Crystal record: Sc2InAl2N5 (Imm2)

The starting structure is that of ScN (Fm-3m), with 2/5 of the Sc replaced by Al and 1/5 of the Sc replaced by In in one ordered arrangement.

HSE06: hybrid DFT, gave the structure
r2SCAN: meta-GGA DFT, relaxed for itself
MACE-MPA-0: machine-learned potential, relaxed for itself
r2SCAN+D3(BJ)-ATM: meta-GGA DFT, at the HSE06 geometry

Computing times, on virtual CPUs of a shared AMD EPYC server
Method | k-points | One run
HSE06 | 8×8×8 | 77 s on 6 CPUs
r2SCAN | 8×8×8 | 92 s on 1 CPU
r2SCAN+D3(BJ)-ATM | 8×8×8 | 2.2 min on 1 CPU
HSE12 | 5×5×5 | 48 s on 2 CPUs
MACE-MPA-0 | n/a | under 1 s on 1 CPU
One run is the wall time to compute the 10-atom cell from scratch, at fixed geometry with those k-points, plus any analysis of its bands, orbitals and charges, which differs between methods.

The crystal is orthorhombic (Imm2). Its primitive cell in extended XYZ format, in Å:
10
Lattice="-3.0561 0 0 0 4.4189 0 1.5281 -2.2094 -7.6708" pbc="T T T"
N -1.528 0 -7.582
N -1.528 0 -1.675
N 0 2.209 -3.265
N -1.528 0 -4.472
N 0 2.209 -6.051
Al 0 0 -3.131
Al -1.528 2.209 -4.579
Sc -1.528 2.209 -7.654
Sc 0 0 -6.024
In -1.528 2.209 -1.591

Sc has 6 N at 2.18 to 2.28 Å; Al has 6 N at 2.01 to 2.21 Å; In has 6 N at 2.21 to 2.27 Å.

Property | HSE06 | r2SCAN | MACE-MPA-0 | r2SCAN+D3(BJ)-ATM
Band gap (eV) | 2.58 | 1.79 | n/a | 1.82
Formation energy (eV/atom) | −1.198 | −1.316 | −1.136 | n/a
Volume per atom (Å³) | 10.36 | 10.44 | 10.65 | n/a
Harmonic-mean electron mass (m_e) | n/a | 0.462 | n/a | 0.461
Harmonic-mean hole mass (m_e) | n/a | 0.52 | n/a | 0.52
Highest TO phonon at Γ (cm⁻¹) | n/a | n/a | 636 | n/a

In HSE06 the gap is indirect.

At 0 K, PBEsol in a DFT program finds it unstable, with imaginary vibration at the zone centre (down to 66i cm⁻¹).